Relaxed structures: Al4P2AsSb

Biaxial strain was applied to Al4P2AsSb in the (001) plane. Positive strain is tensile. Indices refer to the conventional cell of the ordered crystal (Amm2). On the tetragonal axes of the simpler crystal in which As and Sb aren't told apart, (001) is of the type {001}. The atoms and the rest of the lattice relaxed, so that the only stress is the imposed one.

Al4P2AsSb (Amm2), relaxed in r2SCAN (VASP):
{"group": "Amm2", "cell": {"a": 4.027, "b": 8.061, "c": 11.407}, "sites": [["Al", "2b", 0.5, 0, 0.4972], ["Al", "2b", 0.5, 0, 0.9843], ["Al", "4d", 0, 0.2399, 0.7591], ["As", "2a", 0, 0, 0.6253], ["P", "4e", 0.5, 0.2489, 0.3749], ["Sb", "2a", 0, 0, 0.1253]]}

Al4P2AsSb (Amm2), relaxed in PBEsol (VASP):
{"group": "Amm2", "cell": {"a": 4.026, "b": 8.057, "c": 11.392}, "sites": [["Al", "2b", 0.5, 0, 0.4972], ["Al", "2b", 0.5, 0, 0.9839], ["Al", "4d", 0, 0.2401, 0.7593], ["As", "2a", 0, 0, 0.6253], ["P", "4e", 0.5, 0.2483, 0.3749], ["Sb", "2a", 0, 0, 0.1251]]}

Al4P2AsSb (Amm2), relaxed in N12 (VASP):
{"group": "Amm2", "cell": {"a": 3.982, "b": 7.969, "c": 11.271}, "sites": [["Al", "2b", 0.5, 0, 0.498], ["Al", "2b", 0.5, 0, 0.9825], ["Al", "4d", 0, 0.241, 0.7596], ["As", "2a", 0, 0, 0.6263], ["P", "4e", 0.5, 0.2473, 0.375], ["Sb", "2a", 0, 0, 0.1242]]}

Al4P2AsSb (Amm2), relaxed in LDA (GPAW):
{"group": "Amm2", "cell": {"a": 3.995, "b": 7.993, "c": 11.302}, "sites": [["Al", "2b", 0.5, 0, 0.4973], ["Al", "2b", 0.5, 0, 0.9846], ["Al", "4d", 0, 0.2406, 0.7589], ["As", "2a", 0, 0, 0.6253], ["P", "4e", 0.5, 0.2484, 0.3749], ["Sb", "2a", 0, 0, 0.1251]]}

Al4P2AsSb (Amm2), -1.5% biaxial strain in the (001) plane, relaxed in r2SCAN (VASP):
{"group": "Amm2", "cell": {"a": 3.967, "b": 7.94, "c": 11.567}, "sites": [["Al", "2b", 0.5, 0, 0.4975], ["Al", "2b", 0.5, 0, 0.9843], ["Al", "4d", 0, 0.24, 0.759], ["As", "2a", 0, 0, 0.6253], ["P", "4e", 0.5, 0.2485, 0.3749], ["Sb", "2a", 0, 0, 0.1252]]}

Al4P2AsSb (Amm2), -1.5% biaxial strain in the (001) plane, relaxed in PBEsol (VASP):
{"group": "Amm2", "cell": {"a": 3.966, "b": 7.936, "c": 11.564}, "sites": [["Al", "2b", 0.5, 0, 0.4978], ["Al", "2b", 0.5, 0, 0.9836], ["Al", "4d", 0, 0.2405, 0.7592], ["As", "2a", 0, 0, 0.6257], ["P", "4e", 0.5, 0.2476, 0.3749], ["Sb", "2a", 0, 0, 0.1247]]}

Al4P2AsSb (Amm2), -1.5% biaxial strain in the (001) plane, relaxed in N12 (VASP):
{"group": "Amm2", "cell": {"a": 3.922, "b": 7.85, "c": 11.436}, "sites": [["Al", "2b", 0.5, 0, 0.498], ["Al", "2b", 0.5, 0, 0.9828], ["Al", "4d", 0, 0.2408, 0.7595], ["As", "2a", 0, 0, 0.6261], ["P", "4e", 0.5, 0.2471, 0.3749], ["Sb", "2a", 0, 0, 0.1243]]}

Al4P2AsSb (Amm2), -1.5% biaxial strain in the (001) plane, relaxed in LDA (GPAW):
{"group": "Amm2", "cell": {"a": 3.935, "b": 7.873, "c": 11.472}, "sites": [["Al", "2b", 0.5, 0, 0.4978], ["Al", "2b", 0.5, 0, 0.9844], ["Al", "4d", 0, 0.2409, 0.7588], ["As", "2a", 0, 0, 0.6256], ["P", "4e", 0.5, 0.2477, 0.3749], ["Sb", "2a", 0, 0, 0.1248]]}

Al4P2AsSb (Amm2), -0.75% biaxial strain in the (001) plane, relaxed in r2SCAN (VASP):
{"group": "Amm2", "cell": {"a": 3.997, "b": 8.001, "c": 11.487}, "sites": [["Al", "2b", 0.5, 0, 0.4975], ["Al", "2b", 0.5, 0, 0.9842], ["Al", "4d", 0, 0.2401, 0.759], ["As", "2a", 0, 0, 0.6255], ["P", "4e", 0.5, 0.2486, 0.3749], ["Sb", "2a", 0, 0, 0.1251]]}

Al4P2AsSb (Amm2), -0.75% biaxial strain in the (001) plane, relaxed in PBEsol (VASP):
{"group": "Amm2", "cell": {"a": 3.996, "b": 7.996, "c": 11.479}, "sites": [["Al", "2b", 0.5, 0, 0.4975], ["Al", "2b", 0.5, 0, 0.9837], ["Al", "4d", 0, 0.2403, 0.7593], ["As", "2a", 0, 0, 0.6255], ["P", "4e", 0.5, 0.2479, 0.3749], ["Sb", "2a", 0, 0, 0.1249]]}

Al4P2AsSb (Amm2), -0.75% biaxial strain in the (001) plane, relaxed in N12 (VASP):
{"group": "Amm2", "cell": {"a": 3.952, "b": 7.91, "c": 11.354}, "sites": [["Al", "2b", 0.5, 0, 0.4977], ["Al", "2b", 0.5, 0, 0.9829], ["Al", "4d", 0, 0.2406, 0.7596], ["As", "2a", 0, 0, 0.6259], ["P", "4e", 0.5, 0.2474, 0.3749], ["Sb", "2a", 0, 0, 0.1245]]}

Al4P2AsSb (Amm2), -0.75% biaxial strain in the (001) plane, relaxed in LDA (GPAW):
{"group": "Amm2", "cell": {"a": 3.965, "b": 7.933, "c": 11.388}, "sites": [["Al", "2b", 0.5, 0, 0.4976], ["Al", "2b", 0.5, 0, 0.9844], ["Al", "4d", 0, 0.2408, 0.7589], ["As", "2a", 0, 0, 0.6255], ["P", "4e", 0.5, 0.248, 0.3749], ["Sb", "2a", 0, 0, 0.1249]]}

Al4P2AsSb (Amm2), +0.75% biaxial strain in the (001) plane, relaxed in r2SCAN (VASP):
{"group": "Amm2", "cell": {"a": 4.058, "b": 8.122, "c": 11.324}, "sites": [["Al", "2b", 0.5, 0, 0.4969], ["Al", "2b", 0.5, 0, 0.9845], ["Al", "4d", 0, 0.2397, 0.7591], ["As", "2a", 0, 0, 0.6251], ["P", "4e", 0.5, 0.2493, 0.3749], ["Sb", "2a", 0, 0, 0.1255]]}

Al4P2AsSb (Amm2), +0.75% biaxial strain in the (001) plane, relaxed in PBEsol (VASP):
{"group": "Amm2", "cell": {"a": 4.056, "b": 8.117, "c": 11.304}, "sites": [["Al", "2b", 0.5, 0, 0.4969], ["Al", "2b", 0.5, 0, 0.9841], ["Al", "4d", 0, 0.2399, 0.7594], ["As", "2a", 0, 0, 0.6251], ["P", "4e", 0.5, 0.2487, 0.3749], ["Sb", "2a", 0, 0, 0.1254]]}

Al4P2AsSb (Amm2), +0.75% biaxial strain in the (001) plane, relaxed in N12 (VASP):
{"group": "Amm2", "cell": {"a": 4.012, "b": 8.03, "c": 11.186}, "sites": [["Al", "2b", 0.5, 0, 0.4978], ["Al", "2b", 0.5, 0, 0.9825], ["Al", "4d", 0, 0.2409, 0.7596], ["As", "2a", 0, 0, 0.6262], ["P", "4e", 0.5, 0.2476, 0.375], ["Sb", "2a", 0, 0, 0.1243]]}

Al4P2AsSb (Amm2), +0.75% biaxial strain in the (001) plane, relaxed in LDA (GPAW):
{"group": "Amm2", "cell": {"a": 4.025, "b": 8.053, "c": 11.214}, "sites": [["Al", "2b", 0.5, 0, 0.497], ["Al", "2b", 0.5, 0, 0.9848], ["Al", "4d", 0, 0.2404, 0.759], ["As", "2a", 0, 0, 0.6251], ["P", "4e", 0.5, 0.2488, 0.3749], ["Sb", "2a", 0, 0, 0.1254]]}

Al4P2AsSb (Amm2), +1.5% biaxial strain in the (001) plane, relaxed in r2SCAN (VASP):
{"group": "Amm2", "cell": {"a": 4.088, "b": 8.182, "c": 11.241}, "sites": [["Al", "2b", 0.5, 0, 0.4967], ["Al", "2b", 0.5, 0, 0.9847], ["Al", "4d", 0, 0.2396, 0.7592], ["As", "2a", 0, 0, 0.6249], ["P", "4e", 0.5, 0.2496, 0.3748], ["Sb", "2a", 0, 0, 0.1258]]}

Al4P2AsSb (Amm2), +1.5% biaxial strain in the (001) plane, relaxed in PBEsol (VASP):
{"group": "Amm2", "cell": {"a": 4.087, "b": 8.177, "c": 11.214}, "sites": [["Al", "2b", 0.5, 0, 0.4966], ["Al", "2b", 0.5, 0, 0.9843], ["Al", "4d", 0, 0.2397, 0.7595], ["As", "2a", 0, 0, 0.6249], ["P", "4e", 0.5, 0.249, 0.3748], ["Sb", "2a", 0, 0, 0.1257]]}

Al4P2AsSb (Amm2), +1.5% biaxial strain in the (001) plane, relaxed in N12 (VASP):
{"group": "Amm2", "cell": {"a": 4.041, "b": 8.089, "c": 11.101}, "sites": [["Al", "2b", 0.5, 0, 0.4976], ["Al", "2b", 0.5, 0, 0.9826], ["Al", "4d", 0, 0.2408, 0.7597], ["As", "2a", 0, 0, 0.6261], ["P", "4e", 0.5, 0.2478, 0.375], ["Sb", "2a", 0, 0, 0.1244]]}

Al4P2AsSb (Amm2), +1.5% biaxial strain in the (001) plane, relaxed in LDA (GPAW):
{"group": "Amm2", "cell": {"a": 4.055, "b": 8.113, "c": 11.124}, "sites": [["Al", "2b", 0.5, 0, 0.4967], ["Al", "2b", 0.5, 0, 0.985], ["Al", "4d", 0, 0.2402, 0.759], ["As", "2a", 0, 0, 0.6249], ["P", "4e", 0.5, 0.2491, 0.3749], ["Sb", "2a", 0, 0, 0.1256]]}

Al4P2AsSb (Amm2), +1.5% biaxial strain in the (001) plane, other dimensions held, relaxed in r2SCAN (VASP):
{"group": "Amm2", "cell": {"a": 4.088, "b": 8.182, "c": 11.407}, "sites": [["Al", "2b", 0.5, 0, 0.4969], ["Al", "2b", 0.5, 0, 0.9848], ["Al", "4d", 0, 0.2399, 0.759], ["As", "2a", 0, 0, 0.6252], ["P", "4e", 0.5, 0.2497, 0.3749], ["Sb", "2a", 0, 0, 0.1255]]}

Al4P2AsSb (Amm2), +1.5% biaxial strain in the (001) plane, other dimensions held, relaxed in PBEsol (VASP):
{"group": "Amm2", "cell": {"a": 4.087, "b": 8.177, "c": 11.392}, "sites": [["Al", "2b", 0.5, 0, 0.4969], ["Al", "2b", 0.5, 0, 0.9844], ["Al", "4d", 0, 0.2401, 0.7592], ["As", "2a", 0, 0, 0.6252], ["P", "4e", 0.5, 0.2491, 0.3748], ["Sb", "2a", 0, 0, 0.1253]]}

Al4P2AsSb (Amm2), +1.5% biaxial strain in the (001) plane, other dimensions held, relaxed in N12 (VASP):
{"group": "Amm2", "cell": {"a": 4.041, "b": 8.089, "c": 11.271}, "sites": [["Al", "2b", 0.5, 0, 0.4971], ["Al", "2b", 0.5, 0, 0.9834], ["Al", "4d", 0, 0.2403, 0.7596], ["As", "2a", 0, 0, 0.6257], ["P", "4e", 0.5, 0.2485, 0.3749], ["Sb", "2a", 0, 0, 0.1248]]}

Al4P2AsSb (Amm2), +1.5% biaxial strain in the (001) plane, other dimensions held, relaxed in LDA (GPAW):
{"group": "Amm2", "cell": {"a": 4.055, "b": 8.113, "c": 11.302}, "sites": [["Al", "2b", 0.5, 0, 0.497], ["Al", "2b", 0.5, 0, 0.9851], ["Al", "4d", 0, 0.2405, 0.7589], ["As", "2a", 0, 0, 0.6252], ["P", "4e", 0.5, 0.2492, 0.3749], ["Sb", "2a", 0, 0, 0.1253]]}
